Relaxed structures: SeS

In SeS, one S atom in 16 (site 2 of 2) was replaced by Cl, Br or Sb. All runs used one cell of 32 atoms, in which the atoms and the lattice relaxed.

SeS (P212121), relaxed in rVV10:
{"group": "P2_12_12_1", "cell": {"a": 6.707, "b": 7.432, "c": 8.436}, "sites": [["S", "4a", 0.1786, 0.9963, 0.4504], ["S", "4a", 0.1854, 0.498, 0.4344], ["Se", "4a", 0.025, 0.9285, 0.8536], ["Se", "4a", 0.0687, 0.7431, 0.3182]]}

SeS (P212121), relaxed in HSE06+D3(BJ):
{"group": "P2_12_12_1", "cell": {"a": 6.657, "b": 7.251, "c": 8.299}, "sites": [["S", "4a", 0.1789, 0.5007, 0.4398], ["S", "4a", 0.1821, 0.9951, 0.451], ["Se", "4a", 0.0234, 0.9415, 0.8514], ["Se", "4a", 0.0707, 0.7482, 0.3216]]}

Cl substituting for S (site 2 of 2) in SeS (P212121), 1 in 16, spin-polarized, relaxed in rVV10:
32
Lattice="-7.5001 6.7086 -0.1287 7.5611 6.778 0.0837 -0.1515 -6.7142 -8.3599" pbc="T T T"
Se -0.435 1.284 -7.883
Se -0.171 -5.542 -7.808
Se 2.361 5.229 -7.52
Se 2.633 -1.883 -7.446
S -5.793 0.436 -6.807
S -2.117 0.502 -6.835
S 5.562 0.521 -6.729
Cl 2.271 0.208 -6.54
S -1.868 -2.857 -5.916
S -1.832 3.917 -5.908
S -5.624 3.634 -5.771
S 1.866 3.789 -5.74
Se -2.655 2.047 -5.085
Se 5.115 1.962 -4.958
Se 0.017 -2.122 -4.844
Se 0.06 4.566 -4.741
Se -3.701 5.52 -3.626
Se 3.762 5.621 -3.635
Se 1.314 1.48 -3.371
Se 1.284 8.275 -3.236
S -1.982 -0.328 -2.776
S -5.64 6.229 -2.591
S -1.937 6.352 -2.61
S 1.898 6.292 -2.453
S -2.008 9.76 -1.837
S -1.95 2.949 -1.698
S 1.718 2.954 -1.627
S 1.861 9.69 -1.473
Se 6.122 5.005 -0.913
Se -1.376 4.916 -0.835
Se -3.922 9.009 -0.727
Se 3.723 8.945 -0.538

Br substituting for S (site 2 of 2) in SeS (P212121), 1 in 16, spin-polarized, relaxed in rVV10:
32
Lattice="-7.5114 6.7137 -0.1377 7.5878 6.8003 0.0906 -0.167 -6.728 -8.3939" pbc="T T T"
Se -0.498 1.308 -7.954
Se -0.169 -5.561 -7.842
Se 2.643 -1.933 -7.465
Se 2.366 5.227 -7.548
S -5.802 0.421 -6.853
S -2.148 0.506 -6.862
S 5.59 0.535 -6.748
Br 2.216 0.312 -6.548
S -1.867 -2.861 -5.938
S -1.835 3.922 -5.925
S -5.646 3.606 -5.788
S 1.876 3.805 -5.754
Se -2.655 2.052 -5.103
Se 5.159 1.976 -4.973
Se 0.016 -2.139 -4.857
Se 0.059 4.571 -4.761
Se 3.775 5.64 -3.65
Se -3.716 5.526 -3.634
Se 1.306 1.492 -3.351
Se 1.296 8.286 -3.24
S -1.996 -0.337 -2.79
S -5.652 6.239 -2.596
S -1.946 6.361 -2.633
S 1.913 6.301 -2.461
S -2.012 9.776 -1.878
S -1.938 2.967 -1.722
S 1.736 2.959 -1.603
S 1.883 9.706 -1.487
Se -1.38 4.935 -0.852
Se 6.121 5.012 -0.924
Se -3.903 8.994 -0.754
Se 3.76 8.975 -0.563

Sb substituting for S (site 2 of 2) in SeS (P212121), 1 in 16, spin-polarized, relaxed in rVV10:
32
Lattice="-7.5542 6.7882 0.041 7.4442 6.6653 0.0551 0.0466 -6.7879 -8.5224" pbc="T T T"
Se 0.004 -5.542 -7.965
Se -0.201 1.407 -7.991
Se 2.19 -1.783 -7.76
Se 2.332 5.144 -7.55
S -1.853 0.404 -6.894
S 5.623 0.373 -6.875
S -5.662 0.483 -6.816
Sb 2.006 0.629 -6.677
S -1.773 -2.861 -5.955
S -1.873 3.827 -5.948
S 1.899 -2.983 -5.846
S 1.847 3.8 -5.703
Se -2.51 1.868 -5.154
Se 5.159 1.795 -5.083
Se 0.083 -2.175 -4.8
Se -0.019 4.549 -4.777
Se -3.69 5.429 -3.623
Se 3.754 5.535 -3.625
Se 1.29 1.287 -3.278
Se 1.205 8.166 -3.207
S -1.916 -0.309 -2.673
S -1.94 6.36 -2.649
S -5.586 6.107 -2.461
S 1.828 6.18 -2.496
S -2.034 9.711 -1.805
S -1.631 2.966 -1.702
S 1.863 2.756 -1.546
S 1.736 9.569 -1.358
Se -1.256 4.9 -0.902
Se 6.096 4.855 -0.909
Se -3.793 8.829 -0.627
Se 3.361 8.586 -0.208

Sb substituting for S (site 2 of 2) in SeS (P212121), 1 in 16, spin-polarized, relaxed in r2SCAN+D3(BJ):
32
Lattice="-7.4764 6.865 0.0096 7.3552 6.7265 0.059 0.0327 -6.84 -8.5513" pbc="T T T"
Se -0.228 1.407 -8.029
Se -0.001 -5.632 -7.927
Se 2.027 -1.77 -7.815
Se 2.191 5.223 -7.603
S -1.821 0.445 -6.892
S -5.637 0.478 -6.873
S 5.558 0.413 -6.824
Sb 1.938 0.61 -6.796
S -1.75 -2.941 -5.953
S -1.867 3.818 -5.983
S 1.853 -2.921 -5.919
S 1.779 3.896 -5.809
Se -2.397 1.874 -5.187
Se 5.155 1.805 -5.081
Se 0.058 -2.215 -4.863
Se -0.061 4.562 -4.871
Se -3.671 5.569 -3.621
Se 3.672 5.62 -3.586
Se 1.399 1.353 -3.3
Se 1.278 8.265 -3.194
S -1.95 6.411 -2.603
S 5.431 6.376 -2.588
S -5.519 6.248 -2.527
S 1.791 6.281 -2.519
S -1.586 3.043 -1.798
S -2.015 9.874 -1.838
S 1.863 2.744 -1.573
S 1.742 9.594 -1.357
Se -1.355 4.922 -0.945
Se 5.961 4.919 -0.922
Se -3.72 8.993 -0.696
Se 3.297 8.62 -0.182

Sb substituting for S (site 2 of 2) in SeS (P212121), 1 in 16, spin-polarized, relaxed in HSE06+D3(BJ):
32
Lattice="-7.3412 6.7466 0.0082 7.2047 6.5912 0.0564 0.041 -6.7107 -8.3925" pbc="T T T"
Se -0.225 1.379 -7.888
Se -0.003 -5.505 -7.802
Se 2.007 -1.766 -7.683
Se 2.13 5.112 -7.504
S -1.814 0.422 -6.742
S 5.422 0.39 -6.689
S -5.537 0.49 -6.748
Sb 1.906 0.589 -6.65
S -1.724 -2.859 -5.864
S -1.835 3.766 -5.883
S 1.827 -2.893 -5.791
S 1.757 3.811 -5.72
Se -2.356 1.832 -5.061
Se 5.045 1.768 -4.966
Se 0.05 -2.14 -4.759
Se -0.065 4.497 -4.77
Se -3.615 5.453 -3.58
Se 3.591 5.479 -3.535
Se 1.394 1.36 -3.277
Se 1.28 8.116 -3.164
S -1.867 -0.335 -2.589
S -1.904 6.311 -2.56
S -5.426 6.137 -2.491
S 1.758 6.129 -2.461
S -1.552 2.996 -1.784
S -1.99 9.679 -1.809
S 1.813 2.705 -1.538
S 1.668 9.405 -1.34
Se 5.838 4.831 -0.873
Se -1.353 4.86 -0.91
Se -3.654 8.806 -0.655
Se 3.249 8.463 -0.169
